Tetragonal Ca2MgAg4Al3 from first principles

Ca2MgAg4Al3 was built from Ca2MgAu4Ga3 (P-4m2) by replacing Au by Ag, then replacing Ga by Al.

How was it computed?
We optimised the atoms and lattice with plane-wave r2SCAN, keeping the symmetry. For comparison we relaxed it with the hybrid HSE06 and PBEsol.

Computing times, on virtual CPUs of a shared AMD EPYC server
Method | k-points | One run
r2SCAN | 7×7×3 | 68 s on 1 CPU
PBEsol | 7×7×3 | 29 s on 1 CPU
HSE06 | 7×7×3 | 70 s on 6 CPUs
One run is the wall time to compute the 10-atom cell from scratch, at fixed geometry with those k-points, plus any analysis of its bands, orbitals and charges, which differs between methods.

r2SCAN: This metal's shear constants change too much with the k-mesh or smearing to give. HSE06 tends to make a metal's bands too wide and its moments too large, so a GGA is often nearer to measurement. The density of states is a broadened average over interpolated bands, and can be 20% or more from the value at the Fermi level itself.

What does the calculation predict?
Property | r2SCAN | HSE06 | PBEsol
Formation energy (eV/atom) | −0.238 | −0.215 | −0.255
Volume per atom (Å³) | 21.35 | 21.79 | 20.88
Bulk modulus (GPa) | 63 | 57 | 64
Density of states at E_F (states/eV per atom) | 0.44 | 0.38 | 0.46
Highest phonon at Γ (cm⁻¹) | n/a | 273 | 294

It has no band gap in r2SCAN. It has none in HSE06 either. r2SCAN+D4 in a DFT program has no result, as its dispersion term jumps near this geometry.

What is known of its stability?
At 0 K, PBEsol finds no imaginary vibration at the zone centre.

Where are the atoms?
data_Ca2MgAg4Al3
_symmetry_space_group_name_H-M 'P-4m2'
_symmetry_Int_Tables_number 115
_cell_length_a 4.408
_cell_length_b 4.408
_cell_length_c 10.988
_cell_angle_alpha 90
_cell_angle_beta 90
_cell_angle_gamma 90
loop_
_atom_site_label
_atom_site_fract_x
_atom_site_fract_y
_atom_site_fract_z
Mg1 0 0 0
Ca1 0 0.5 0.2603
Al1 0.5 0.5 0
Al2 0.5 0 0.3737
Ag1 0.5 0.5 0.5
Ag2 0 0 0.5
Ag3 0.5 0 0.1426